Relaxed structures: Cu2HgSnSe2Te2

The amount of In in Cu2HgSnSe2Te2 was varied, by putting it in place of one Sn atom in cells of 48 and 32 atoms. In each cell the atoms and the lattice relaxed.

Cu2HgSnSe2Te2 (C2), relaxed in HSE06:
{"group": "C2", "cell": {"a": 13.332, "b": 6.085, "c": 6.076, "beta": 116.41}, "sites": [["Cu", "4c", 0.2499, 0.4963, 0.7223], ["Hg", "2a", 0, 0.4948, 0], ["Se", "4c", 0.1355, 0.2456, 0.3897], ["Sn", "2b", 0, 0.0206, 0.5], ["Te", "4c", 0.1431, 0.7583, 0.8844]]}

In substituting for Sn in Cu2HgSnSe2Te2 (C2), 16.7% In, relaxed in r2SCAN:
48
Lattice="-3.9716 -9.066 -5.4332 -3.9716 9.066 -5.4332 5.4151 0 -10.8168" pbc="T T T"
Se -1.737 1.501 -19.56
Cu -1.159 -3.037 -17.752
Cu -1.143 2.996 -17.755
Te -3.021 -1.473 -16.868
Te -0.801 -4.493 -15.649
Te -0.788 1.543 -15.647
Cu -2.65 -0.015 -14.762
Se 2.239 -1.522 -14.129
Se -4.434 1.502 -14.146
Se 2.25 4.508 -14.112
Sn 0.09 -8.922 -13.546
Sn 0.09 -2.878 -13.546
Sn 0.09 3.156 -13.546
Se -2.06 -1.522 -12.962
Se -2.07 4.508 -12.98
Cu -3.844 -3.047 -12.363
Cu 2.83 -0.015 -12.33
Cu -3.857 3.002 -12.338
Te -5.685 -1.464 -11.473
Te 0.981 -4.493 -11.443
Te 0.967 1.543 -11.445
Hg -1.296 -6.041 -10.826
Hg -1.243 -0.097 -10.765
Hg -1.293 6.002 -10.847
Te -3.513 -4.483 -10.248
Te 3.201 -1.473 -10.224
Te -3.484 1.53 -10.244
Cu -5.359 -0.008 -9.358
Cu 1.339 -3.037 -9.34
Cu 1.323 2.996 -9.336
Se -0.436 -1.543 -8.687
Se -0.471 4.51 -8.727
Sn -2.618 -8.916 -8.137
In -2.618 -2.884 -8.137
Sn -2.618 3.147 -8.137
Se -4.799 -1.543 -7.588
Se 1.916 1.501 -7.532
Se -4.764 4.51 -7.548
Cu 0.123 -0.008 -6.917
Te -1.722 -4.483 -6.027
Te -1.752 1.53 -6.03
Hg -3.992 -0.097 -5.51
Hg -3.939 -6.041 -5.448
Hg -3.943 6.002 -5.428
Te 0.449 -1.464 -4.801
Cu -1.391 -3.047 -3.912
Cu -1.379 3.002 -3.937
Se -0.802 1.502 -2.128

In substituting for Sn in Cu2HgSnSe2Te2 (C2), 16.7% In, relaxed in PBEsol:
48
Lattice="-3.943 -8.9803 -5.3893 -3.943 8.9803 -5.3893 5.3711 0 -10.7258" pbc="T T T"
Se -1.702 1.5 -19.405
Cu -1.155 -3.008 -17.609
Cu -1.141 2.967 -17.611
Te -2.992 -1.47 -16.715
Te -0.81 -4.46 -15.536
Te -0.799 1.518 -15.532
Cu -2.637 -0.017 -14.638
Se 2.247 -1.496 -14.017
Se -4.379 1.502 -14.034
Se 2.257 4.478 -14.001
Sn 0.085 -8.835 -13.434
Sn 0.085 -2.847 -13.434
Sn 0.085 3.134 -13.434
Se -2.076 -1.496 -12.851
Se -2.086 4.478 -12.866
Cu -3.821 -3.021 -12.264
Cu 2.807 -0.017 -12.229
Cu -3.832 2.972 -12.235
Te -5.634 -1.461 -11.363
Te 0.981 -4.46 -11.331
Te 0.969 1.518 -11.336
Hg -1.284 5.938 -10.756
Hg -1.282 -5.999 -10.739
Hg -1.239 -0.096 -10.691
Te -3.495 -4.448 -10.175
Te 3.163 -1.47 -10.153
Te -3.472 1.505 -10.174
Cu 1.326 -3.008 -9.258
Cu -5.322 -0.01 -9.278
Cu 1.311 2.967 -9.257
Se -0.443 4.481 -8.66
Se -0.421 -1.518 -8.622
Sn -2.6 -8.83 -8.071
In -2.6 -2.855 -8.071
Sn -2.6 3.122 -8.071
Se -4.78 -1.518 -7.52
Se 1.873 1.5 -7.463
Se -4.758 4.481 -7.481
Cu 0.121 -0.01 -6.863
Te -1.706 -4.448 -5.967
Te -1.729 1.505 -5.967
Hg -3.962 -0.096 -5.45
Hg -3.918 -5.999 -5.403
Hg -3.916 5.938 -5.385
Te 0.434 -1.461 -4.778
Cu -1.38 -3.021 -3.878
Cu -1.369 2.972 -3.907
Se -0.822 1.502 -2.107

In substituting for Sn in Cu2HgSnSe2Te2 (C2), 16.7% In, relaxed in HSE06:
48
Lattice="-3.9631 -9.094 -5.4462 -3.9631 9.094 -5.4462 5.437 0 -10.8671" pbc="T T T"
Se -1.751 1.501 -19.642
Cu -1.128 -3.039 -17.82
Cu -1.109 3.008 -17.825
Te -3.013 -1.471 -16.936
Te -0.757 -4.499 -15.691
Te -0.749 1.557 -15.688
Cu -2.629 -0.015 -14.801
Se 2.218 -1.534 -14.203
Se -4.459 1.501 -14.206
Se 2.23 4.515 -14.182
Sn 0.115 -8.967 -13.597
Sn 0.115 -2.902 -13.597
Sn 0.115 3.152 -13.597
Se -1.989 -1.534 -12.99
Se -2.001 4.515 -13.012
Cu -3.819 -3.063 -12.406
Cu 2.858 -0.015 -12.392
Cu -3.834 3.008 -12.378
Te 0.986 -4.499 -11.502
Te -5.679 -1.46 -11.52
Te 0.978 1.557 -11.506
Hg -1.281 -6.046 -10.867
Hg -1.279 6.03 -10.886
Hg -1.214 -0.085 -10.802
Te -3.486 -4.497 -10.271
Te 3.242 -1.471 -10.257
Te -3.449 1.537 -10.26
Cu 1.357 -3.039 -9.373
Cu -5.352 -0.006 -9.369
Cu 1.338 3.008 -9.368
Se -0.505 4.517 -8.776
Se -0.451 -1.547 -8.735
Sn -2.604 -8.96 -8.163
In -2.604 -2.903 -8.163
Sn -2.604 3.139 -8.163
Se -4.756 -1.547 -7.591
Se 1.981 1.501 -7.551
Se -4.703 4.517 -7.55
Cu 0.144 -0.006 -6.957
Te -1.721 -4.497 -6.055
Te -1.758 1.537 -6.066
Hg -3.927 -6.046 -5.459
Hg -3.994 -0.085 -5.524
Hg -3.928 6.03 -5.44
Te 0.471 -1.46 -4.806
Cu -1.389 -3.063 -3.92
Cu -1.374 3.008 -3.948
Se -0.749 1.501 -2.12

In substituting for Sn in Cu2HgSnSe2Te2 (C2), 25% In, relaxed in r2SCAN:
32
Lattice="-2.7041 6.0403 5.3947 -2.7041 -6.0403 5.3947 13.3762 0 0.067" pbc="T T T"
Hg 6.748 -0.052 0.083
Cu 2.594 -0.005 1.515
Se 0.789 1.5 2.105
Se 7.507 -1.531 2.177
In 5.336 -2.879 2.731
Sn -1.352 0.133 2.697
Se 3.165 -1.531 3.284
Se 9.883 1.5 3.357
Cu 1.393 -3.031 3.927
Cu 8.078 -0.005 3.947
Cu 1.404 2.994 3.909
Te 6.224 -4.483 4.836
Te -0.492 -1.492 4.804
Te 6.208 1.541 4.834
Te -0.439 4.575 4.798
Hg 10.635 -3.061 5.44
Hg 3.924 -0.052 5.378
Hg -2.667 2.979 5.417
Te 1.76 -4.499 6.022
Te 1.744 1.557 6.02
Te 8.407 -1.466 6.059
Te 8.46 4.548 6.052
Cu 6.564 -3.047 6.947
Cu -0.092 -0.022 6.896
Cu 6.575 3.009 6.93
Se 4.781 -1.52 7.545
Se -1.881 1.479 7.537
Sn 2.632 -2.878 8.126
Sn -4.056 0.14 8.092
Se 0.483 -1.52 8.707
Se 7.145 1.479 8.714
Cu 5.356 -0.022 9.355

In substituting for Sn in Cu2HgSnSe2Te2 (C2), 25% In, relaxed in PBEsol:
32
Lattice="-2.6823 5.9836 5.3491 -2.6823 -5.9836 5.3491 13.2766 0 0.0707" pbc="T T T"
Cu 2.573 -0.007 1.503
Se 0.811 1.499 2.082
Se 7.466 -1.505 2.155
In 5.297 -2.85 2.71
Sn -1.341 0.135 2.675
Se 3.128 -1.505 3.265
Se 9.783 1.499 3.338
Cu 1.385 -3.003 3.891
Cu 8.021 -0.007 3.916
Cu 1.394 2.963 3.872
Te 6.186 -4.447 4.809
Te -0.475 -1.49 4.778
Te 6.176 1.517 4.812
Te -0.422 4.521 4.772
Hg 3.909 -0.058 5.348
Hg 10.558 -3.039 5.399
Hg -2.646 2.945 5.37
Hg 4.003 5.925 5.421
Te 1.736 -4.466 5.957
Te 8.334 -1.462 5.997
Te 1.726 1.536 5.96
Te 8.387 4.494 5.991
Cu -0.09 -0.024 6.837
Cu 6.518 -3.02 6.897
Cu 6.527 2.98 6.878
Se 4.775 -1.492 7.48
Se -1.837 1.479 7.466
Sn -4.023 0.146 8.024
Sn 2.615 -2.846 8.059
Se 0.455 -1.492 8.638
Se 7.066 1.479 8.652
Cu 5.32 -0.024 9.281

In substituting for Sn in Cu2HgSnSe2Te2 (C2), 25% In, relaxed in HSE06:
32
Lattice="-2.7159 6.0616 5.4219 -2.7159 -6.0616 5.4219 13.3765 0 0.0383" pbc="T T T"
Hg 6.761 -0.038 0.078
Cu 2.585 -0.003 1.528
Se 0.734 1.503 2.096
Se 7.475 -1.536 2.155
In 5.33 -2.896 2.73
Sn -1.358 0.117 2.711
Se 3.186 -1.536 3.306
Se 9.926 1.503 3.364
Cu 1.386 -3.038 3.938
Cu 8.076 -0.003 3.932
Cu 1.402 3 3.918
Te 6.208 -4.495 4.832
Te -0.523 -1.492 4.812
Te 6.181 1.551 4.824
Te -0.461 4.599 4.806
Hg 10.616 -3.065 5.436
Hg 3.9 -0.038 5.383
Hg -2.671 2.997 5.446
Te 1.764 -4.511 6.058
Te 8.406 -1.462 6.076
Te 1.737 1.567 6.05
Te 8.468 4.57 6.07
Cu -0.107 -0.025 6.931
Cu 6.558 3.023 6.944
Cu 6.543 -3.062 6.964
Se 4.716 -1.53 7.545
Se -1.945 1.478 7.559
Sn -4.074 0.122 8.133
Sn 2.614 -2.902 8.152
Se 7.174 1.478 8.745
Se 0.512 -1.53 8.759
Cu 5.336 -0.025 9.373
